Relaxed structures: MnO2

Films of MnO2 with (001) faces were cut to different thicknesses. Each has the bulk's composition, and bare surfaces. The in-plane lattice was held at the bulk's, and all atoms relaxed.

MnO2 (P42/mnm), spin-polarized, not the ground state, relaxed in PBE (Quantum ESPRESSO):
{"group": "P4_2/mnm", "cell": {"a": 4.456, "c": 2.881}, "sites": [["Mn", "2a", 0, 0, 0], ["O", "4f", 0.1945, 0.8055, 0.5]]}

The (001) surface of MnO2 (P42/mnm), 4.3 Å film, spin-polarized, not the ground state, relaxed in PBE (Quantum ESPRESSO):
9
Lattice="4.4564 0 0 0 4.4564 0 0 0 15.8816" pbc="T T F"
O 3.484 0.972 6.475
O 0.972 3.484 6.475
Mn 2.228 2.228 6.604
Mn 0 0 7.941
O 1.319 1.319 7.941
O 3.137 3.137 7.941
Mn 2.228 2.228 9.277
O 3.484 0.972 9.407
O 0.972 3.484 9.407

The (001) surface of MnO2 (P42/mnm), 5.8 Å film, spin-polarized, not the ground state, relaxed in PBE (Quantum ESPRESSO):
12
Lattice="4.4564 0 0 0 4.4564 0 0 0 17.3224" pbc="T T F"
O 3.476 0.981 6.399
O 0.981 3.476 6.399
Mn 2.228 2.228 6.809
Mn 0 0 7.605
O 1.32 1.32 7.999
O 3.136 3.136 7.999
O 3.548 0.908 9.324
O 0.908 3.548 9.324
Mn 2.228 2.228 9.717
Mn 0 0 10.513
O 1.247 1.247 10.923
O 3.209 3.209 10.923

The (001) surface of MnO2 (P42/mnm), 7.2 Å film, spin-polarized, not the ground state, relaxed in PBE (Quantum ESPRESSO):
15
Lattice="4.4564 0 0 0 4.4564 0 0 0 18.7632" pbc="T T F"
O 3.492 0.964 6.464
O 0.964 3.492 6.464
Mn 2.228 2.228 6.682
Mn 0 0 7.826
O 1.341 1.341 7.969
O 3.115 3.115 7.969
O 3.593 0.863 9.382
Mn 2.228 2.228 9.382
O 0.863 3.593 9.382
O 1.341 1.341 10.795
O 3.115 3.115 10.795
Mn 0 0 10.938
Mn 2.228 2.228 12.081
O 3.492 0.964 12.299
O 0.964 3.492 12.299
